Relaxed structures: ScPd7As2

Films of ScPd7As2 with (100) faces were cut to different thicknesses. Each has the bulk's composition, and bare surfaces. Indices refer to the conventional cell of the ordered crystal (I4/mmm). The in-plane lattice was held at the bulk's, and all atoms relaxed.

ScPd7As2 (I4/mmm), relaxed in PBEsol:
{"group": "I4/mmm", "cell": {"a": 3.995, "c": 19.972}, "sites": [["As", "4e", 0, 0, 0.328], ["Pd", "2b", 0, 0, 0.5], ["Pd", "4d", 0, 0.5, 0.25], ["Pd", "8g", 0, 0.5, 0.099], ["Sc", "2a", 0, 0, 0]]}

The (100) surface of ScPd7As2 (I4/mmm), 4.0 Å film, relaxed in r2SCAN:
20
Lattice="20.0921 0 0 0 4.0292 0 0 0 14.9898" pbc="T T F"
As 3.495 2.015 6.422
As 16.597 2.015 6.422
Pd 2.055 0 6.46
Pd 18.037 0 6.46
Pd 0 2.015 6.468
Pd 4.878 0 6.622
Pd 8.091 0 6.614
Pd 12.001 0 6.614
Pd 15.214 0 6.622
Sc 10.046 2.015 6.83
Sc 0 0 8.16
Pd 1.955 2.015 8.376
Pd 5.168 2.015 8.368
Pd 14.924 2.015 8.368
Pd 18.137 2.015 8.376
Pd 10.046 0 8.522
Pd 7.991 2.015 8.53
Pd 12.101 2.015 8.53
As 6.551 0 8.568
As 13.541 0 8.568

The (100) surface of ScPd7As2 (I4/mmm), 4.0 Å film, relaxed in PBEsol:
20
Lattice="19.9742 0 0 0 3.9946 0 0 0 14.9898" pbc="T T F"
As 3.466 1.997 6.427
As 16.508 1.997 6.427
Pd 2.032 0 6.503
Pd 17.942 0 6.503
Pd 0 1.997 6.546
Pd 4.849 0 6.623
Pd 8.001 0 6.593
Pd 11.973 0 6.593
Pd 15.125 0 6.623
Sc 9.987 1.997 6.763
Sc 0 0 8.227
Pd 9.987 0 8.444
Pd 1.986 1.997 8.397
Pd 5.138 1.997 8.367
Pd 14.836 1.997 8.367
Pd 17.988 1.997 8.397
Pd 7.955 1.997 8.487
Pd 12.019 1.997 8.487
As 6.521 0 8.563
As 13.453 0 8.563

The (100) surface of ScPd7As2 (I4/mmm), 6.0 Å film, relaxed in r2SCAN:
30
Lattice="20.0921 0 0 0 4.0292 0 0 0 16.9797" pbc="T T F"
As 3.365 2.015 6.414
As 16.727 2.015 6.414
Pd 1.994 0 6.482
Pd 18.099 0 6.482
Pd 4.808 0 6.632
Pd 8.136 0 6.552
Pd 11.956 0 6.552
Pd 15.284 0 6.632
Pd 0 2.015 6.613
Sc 10.046 2.015 6.636
Sc 0 0 8.49
As 6.501 0 8.49
Pd 10.046 0 8.49
As 13.591 0 8.49
Pd 2.052 2.015 8.49
Pd 5.026 2.015 8.49
Pd 8.018 2.015 8.49
Pd 12.074 2.015 8.49
Pd 15.066 2.015 8.49
Pd 18.04 2.015 8.49
Pd 4.808 0 10.347
Pd 15.284 0 10.347
Sc 10.046 2.015 10.343
Pd 8.136 0 10.427
Pd 11.956 0 10.427
Pd 0 2.015 10.367
Pd 1.994 0 10.498
Pd 18.099 0 10.498
As 3.365 2.015 10.565
As 16.727 2.015 10.565

The (100) surface of ScPd7As2 (I4/mmm), 6.0 Å film, relaxed in PBEsol:
30
Lattice="19.9742 0 0 0 3.9946 0 0 0 16.9797" pbc="T T F"
As 3.357 1.997 6.423
As 16.617 1.997 6.423
Pd 1.989 0 6.506
Pd 17.985 0 6.506
Pd 4.791 0 6.643
Pd 8.07 0 6.571
Pd 11.904 0 6.571
Pd 15.183 0 6.643
Pd 0 1.997 6.632
Sc 9.987 1.997 6.632
Sc 0 0 8.49
As 6.472 0 8.49
Pd 9.987 0 8.49
As 13.502 0 8.49
Pd 2.045 1.997 8.49
Pd 4.997 1.997 8.49
Pd 7.984 1.997 8.49
Pd 11.991 1.997 8.49
Pd 14.978 1.997 8.49
Pd 17.929 1.997 8.49
Pd 4.791 0 10.337
Pd 15.183 0 10.337
Pd 0 1.997 10.348
Sc 9.987 1.997 10.347
Pd 8.07 0 10.409
Pd 11.904 0 10.409
Pd 1.989 0 10.473
Pd 17.985 0 10.473
As 3.357 1.997 10.557
As 16.617 1.997 10.557

The (100) surface of ScPd7As2 (I4/mmm), 8.0 Å film, relaxed in r2SCAN:
40
Lattice="20.0921 0 0 0 4.0292 0 0 0 18.9695" pbc="T T F"
As 3.324 2.015 6.395
As 16.768 2.015 6.395
Pd 1.967 0 6.529
Pd 8.181 0 6.489
Pd 11.911 0 6.489
Pd 18.125 0 6.529
Pd 4.762 0 6.624
Pd 15.33 0 6.624
Sc 10.046 2.015 6.639
Pd 0 2.015 6.661
As 6.537 0 8.391
As 13.555 0 8.391
Pd 8.019 2.015 8.432
Pd 12.073 2.015 8.432
Sc 0 0 8.473
Pd 10.046 0 8.504
Pd 2.074 2.015 8.543
Pd 5.019 2.015 8.477
Pd 15.073 2.015 8.477
Pd 18.018 2.015 8.543
Pd 7.972 0 10.427
Pd 12.12 0 10.427
Pd 2.027 0 10.538
Pd 5.027 0 10.493
Pd 15.065 0 10.493
Pd 18.065 0 10.538
Pd 0 2.015 10.465
Sc 10.046 2.015 10.497
As 3.509 2.015 10.578
As 16.583 2.015 10.578
Sc 0 0 12.33
Pd 10.046 0 12.309
Pd 5.284 2.015 12.346
Pd 14.808 2.015 12.346
Pd 8.079 2.015 12.44
Pd 12.013 2.015 12.44
Pd 1.865 2.015 12.481
Pd 18.227 2.015 12.481
As 6.722 0 12.575
As 13.37 0 12.575

The (100) surface of ScPd7As2 (I4/mmm), 8.0 Å film, relaxed in PBEsol:
40
Lattice="19.9742 0 0 0 3.9946 0 0 0 18.9695" pbc="T T F"
As 3.304 1.997 6.411
As 16.67 1.997 6.411
Pd 8.11 0 6.512
Pd 11.864 0 6.512
Pd 1.951 0 6.561
Pd 4.732 0 6.644
Pd 15.242 0 6.644
Pd 18.023 0 6.561
Sc 9.987 1.997 6.639
Pd 0 1.997 6.689
As 6.494 0 8.397
As 13.481 0 8.397
Pd 7.973 1.997 8.435
Pd 12.001 1.997 8.435
Sc 0 0 8.495
Pd 9.987 0 8.493
Pd 4.984 1.997 8.486
Pd 14.991 1.997 8.486
Pd 2.06 1.997 8.556
Pd 17.915 1.997 8.556
Pd 7.928 0 10.414
Pd 12.047 0 10.414
Pd 2.014 0 10.534
Pd 5.003 0 10.483
Pd 14.971 0 10.483
Pd 17.96 0 10.534
Pd 0 1.997 10.477
Sc 9.987 1.997 10.475
As 3.493 1.997 10.572
As 16.481 1.997 10.572
Sc 0 0 12.331
Pd 9.987 0 12.28
Pd 5.255 1.997 12.326
Pd 14.719 1.997 12.326
Pd 8.036 1.997 12.409
Pd 11.939 1.997 12.409
Pd 1.877 1.997 12.458
Pd 18.097 1.997 12.458
As 6.683 0 12.558
As 13.291 0 12.558
